Trigonal HfInTe2 from first principles

This crystal was modelled from HfInSe2 (C2/m) by replacing Se by Te.

r2SCAN: meta-GGA DFT (our DFT code), gave the structure
PBEsol: plane-wave DFT (our DFT code), relaxed for itself

Computing times, on virtual CPUs of a shared AMD EPYC server
Method | k-points | One run
r2SCAN (our DFT code) | 13×13×13 | 2.2 min on 1 CPU
r2SCAN (VASP) | 13×13×13 | not given
PBEsol (our DFT code) | 13×13×13 | 67 s on 1 CPU
OFR2 (VASP) | 13×13×13 | not given
r2SCAN+SOC (our DFT code) | 13×13×13 | 73 s on 4 CPUs
HSE06 (our DFT code) | 11×11×11 | 44 s on 16 CPUs
One run is the wall time to compute the 4-atom cell from scratch, at fixed geometry with those k-points, plus any analysis of its bands, orbitals and charges, which differs between methods.

A machine-learned potential finds that this structure, once disturbed, distorts and gains at least 28 meV per atom. The plasma energy is the unscreened one, from the bands' slopes on the Fermi surface, which was sampled on a fine grid of its own, and not on the k-mesh. It is not the plasmon's energy, which is shifted by transitions between bands. Among metals that have been measured, Drude fits to optical data mostly come within 10% of such values for simple and noble metals. They are up to about 40% lower for transition metals and their compounds, and lower still for strongly correlated ones. The mean over directions is a root mean square, and can be far from the value in any one direction: here the values in the basal plane and along c differ by a factor of up to 2.6. Spin-orbit coupling can matter with Hf: in tests on metals with 5d elements, it lowered the plasma energy by 5% typically and 17% at most. The product ρλ of resistivity and mean free path follows from the Fermi surface alone, which was sampled on a fine grid of its own, and not on the k-mesh. It assumes one mean free path λ for all electrons, and gives neither ρ nor λ by itself. The smaller it is, the less resistivity a thin film's or wire's surfaces add. As a guide to real films it is rough: among metals that have been measured, fits to resistivity against thickness match it for some, and are larger for most, at times tenfold. The mean over directions is a harmonic one, and can be far from the value in any one direction: here the values in the basal plane and along c differ by a factor of up to 5.5. Spin-orbit coupling can matter with Hf: in tests on W and Pt, it raised ρλ by 10 to 25%.

The crystal is trigonal (R-3m). Its primitive cell in extended XYZ format, in Å:
4
Lattice="3.3866 -1.9553 -0.0241 3.3866 1.9553 -0.0241 -2.1853 0 10.1917" pbc="T T T"
Te 0.024 0 3.316
Te 4.564 0 6.828
In 0 0 0
Hf 2.294 0 5.072

Formation energy (eV/atom): r2SCAN gives −0.606, PBEsol gives −0.481
Volume per atom (Å³): r2SCAN gives 33.69, PBEsol gives 31.00
Drude plasma energy (mean over directions), in eV: r2SCAN gives 3.69, PBEsol gives 4.49
Resistivity times mean free path, ρλ (mean over directions), in 10⁻¹⁶ Ω m²: r2SCAN gives 22.4, PBEsol gives 16.2

It has no band gap in r2SCAN, and the states at the Fermi level are mainly Hf d and In p. It has none in HSE06 either.

At 0 K, PBEsol finds almost no stiffness against one strain.